Relaxed structures: NbS2H

In NbS2H, every S atom was replaced by Se or Te. Each began in the structure of NbS2H, and the atoms and the lattice relaxed within its symmetry.

NbS2H (R3m), relaxed in vdW-DF (SIESTA):
{"group": "R3m", "cell": {"a": 3.386, "c": 19.727}, "sites": [["H", "3a", 0, 0, 0.6667], ["Nb", "3a", 0, 0, 0], ["S", "3a", 0, 0, 0.249], ["S", "3a", 0, 0, 0.4177]]}

NbSe2H (R3m), relaxed in rev-vdW-DF2 (Quantum ESPRESSO):
{"group": "R3m", "cell": {"a": 3.419, "c": 19.911}, "sites": [["H", "3a", 0, 0, 0.6669], ["Nb", "3a", 0, 0, 0.9999], ["Se", "3a", 0, 0, 0.2449], ["Se", "3a", 0, 0, 0.4218]]}

NbSe2H (R3m), relaxed in vdW-DF (SIESTA):
{"group": "R3m", "cell": {"a": 3.503, "c": 21.393}, "sites": [["H", "3a", 0, 0, 0.6667], ["Nb", "3a", 0, 0, 0], ["Se", "3a", 0, 0, 0.2492], ["Se", "3a", 0, 0, 0.4175]]}

NbTe2H (R3m), relaxed in r2SCAN+D3(BJ) (VASP):
{"group": "R3m", "cell": {"a": 3.583, "c": 21.957}, "sites": [["H", "3a", 0, 0, 0.6669], ["Nb", "3a", 0, 0, 0.9999], ["Te", "3a", 0, 0, 0.2453], ["Te", "3a", 0, 0, 0.4214]]}

NbTe2H (R3m), relaxed in rev-vdW-DF2 (Quantum ESPRESSO):
{"group": "R3m", "cell": {"a": 3.592, "c": 22.017}, "sites": [["H", "3a", 0, 0, 0.6669], ["Nb", "3a", 0, 0, 0.9999], ["Te", "3a", 0, 0, 0.2449], ["Te", "3a", 0, 0, 0.4217]]}

NbTe2H (R3m), relaxed in HSE06+D3(BJ) (VASP):
{"group": "R3m", "cell": {"a": 3.509, "c": 20.766}, "sites": [["H", "3a", 0, 0, 0.6672], ["Nb", "3a", 0, 0, 0.9997], ["Te", "3a", 0, 0, 0.2409], ["Te", "3a", 0, 0, 0.4256]]}

NbTe2H (R3m), relaxed in vdW-DF (SIESTA):
{"group": "R3m", "cell": {"a": 3.683, "c": 23.416}, "sites": [["H", "3a", 0, 0, 0.6667], ["Nb", "3a", 0, 0, 0], ["Te", "3a", 0, 0, 0.2488], ["Te", "3a", 0, 0, 0.4179]]}

NbSe2H (R3m), held on the lattice of NbS2H, relaxed in r2SCAN+D3(BJ) (VASP):
{"group": "R3m", "cell": {"a": 3.322, "c": 18.738}, "sites": [["H", "3a", 0, 0, 0.6672], ["Nb", "3a", 0, 0, 0.9997], ["Se", "3a", 0, 0, 0.2394], ["Se", "3a", 0, 0, 0.4271]]}

NbSe2H (R3m), held on the lattice of NbS2H, relaxed in rev-vdW-DF2 (Quantum ESPRESSO):
{"group": "R3m", "cell": {"a": 3.328, "c": 18.772}, "sites": [["H", "3a", 0, 0, 0.6672], ["Nb", "3a", 0, 0, 0.9997], ["Se", "3a", 0, 0, 0.2391], ["Se", "3a", 0, 0, 0.4274]]}

NbSe2H (R3m), held on the lattice of NbS2H, relaxed in HSE06+D3(BJ) (VASP):
{"group": "R3m", "cell": {"a": 3.274, "c": 17.994}, "sites": [["H", "3a", 0, 0, 0.6677], ["Nb", "3a", 0, 0, 0.9995], ["Se", "3a", 0, 0, 0.2366], ["Se", "3a", 0, 0, 0.4297]]}

NbSe2H (R3m), held on the lattice of NbS2H, relaxed in vdW-DF (SIESTA):
{"group": "R3m", "cell": {"a": 3.386, "c": 19.724}, "sites": [["H", "3a", 0, 0, 0.6669], ["Nb", "3a", 0, 0, 0.9998], ["Se", "3a", 0, 0, 0.2414], ["Se", "3a", 0, 0, 0.4252]]}
